Relaxed structures: Cd2SeTe

In Cd2SeTe, every Cd atom was replaced by Mn, Zn or Hg. Each began in the structure of Cd2SeTe, and the atoms and the lattice relaxed within its symmetry.

Cd2SeTe (Amm2), unstable to distortion according to a learned potential, relaxed in PBE (VASP):
{"group": "Amm2", "cell": {"a": 5.615, "b": 5.784, "c": 7.048}, "sites": [["Cd", "2a", 0, 0, 0.3241], ["Cd", "2b", 0.5, 0, 0.7829], ["Se", "2a", 0, 0, 0.7045], ["Te", "2b", 0.5, 0, 0.1885]]}

Cd2SeTe (Amm2), unstable to distortion according to a learned potential, relaxed in rSCAN (VASP):
{"group": "Amm2", "cell": {"a": 5.58, "b": 5.749, "c": 6.907}, "sites": [["Cd", "2a", 0, 0, 0.3235], ["Cd", "2b", 0.5, 0, 0.7789], ["Se", "2a", 0, 0, 0.7081], ["Te", "2b", 0.5, 0, 0.1895]]}

Cd2SeTe (Amm2), unstable to distortion according to a learned potential, relaxed in MS2 (GPAW):
{"group": "Amm2", "cell": {"a": 5.547, "b": 5.675, "c": 6.789}, "sites": [["Cd", "2a", 0, 0, 0.3214], ["Cd", "2b", 0.5, 0, 0.7758], ["Se", "2a", 0, 0, 0.7116], ["Te", "2b", 0.5, 0, 0.1912]]}

Mn2SeTe (P4/mmm), spin-polarized, not the ground state, relaxed in MS2 (GPAW):
{"group": "P4/mmm", "cell": {"a": 3.952, "c": 5.607}, "sites": [["Mn", "1a", 0, 0, 0], ["Mn", "1d", 0.5, 0.5, 0.5], ["Se", "1c", 0.5, 0.5, 0], ["Te", "1b", 0, 0, 0.5]]}

Zn2SeTe (Amm2), unstable to distortion according to a learned potential, relaxed in MS2 (GPAW):
{"group": "Amm2", "cell": {"a": 5.178, "b": 5.34, "c": 6.382}, "sites": [["Se", "2a", 0, 0, 0.7061], ["Te", "2b", 0.5, 0, 0.1908], ["Zn", "2a", 0, 0, 0.3228], ["Zn", "2b", 0.5, 0, 0.7803]]}

Hg2SeTe (Amm2), unstable to distortion according to a learned potential, relaxed in PBE (VASP) (doubtful):
{"group": "Amm2", "cell": {"a": 5.602, "b": 5.848, "c": 7.086}, "sites": [["Hg", "2a", 0, 0, 0.325], ["Hg", "2b", 0.5, 0, 0.773], ["Se", "2a", 0, 0, 0.7101], ["Te", "2b", 0.5, 0, 0.1919]]}

Hg2SeTe (Amm2), unstable to distortion according to a learned potential, relaxed in MS2 (GPAW):
{"group": "Amm2", "cell": {"a": 5.544, "b": 5.733, "c": 6.723}, "sites": [["Hg", "2a", 0, 0, 0.3179], ["Hg", "2b", 0.5, 0, 0.7632], ["Se", "2a", 0, 0, 0.7213], ["Te", "2b", 0.5, 0, 0.1976]]}

Hg2SeTe (Amm2), held on the lattice of Cd2SeTe, relaxed in PBE (VASP):
{"group": "Amm2", "cell": {"a": 5.615, "b": 5.784, "c": 7.048}, "sites": [["Hg", "2a", 0, 0, 0.3233], ["Hg", "2b", 0.5, 0, 0.773], ["Se", "2a", 0, 0, 0.7111], ["Te", "2b", 0.5, 0, 0.1927]]}

Hg2SeTe (Amm2), held on the lattice of Cd2SeTe, relaxed in MS2 (GPAW):
{"group": "Amm2", "cell": {"a": 5.547, "b": 5.675, "c": 6.789}, "sites": [["Hg", "2a", 0, 0, 0.3176], ["Hg", "2b", 0.5, 0, 0.768], ["Se", "2a", 0, 0, 0.7178], ["Te", "2b", 0.5, 0, 0.1966]]}
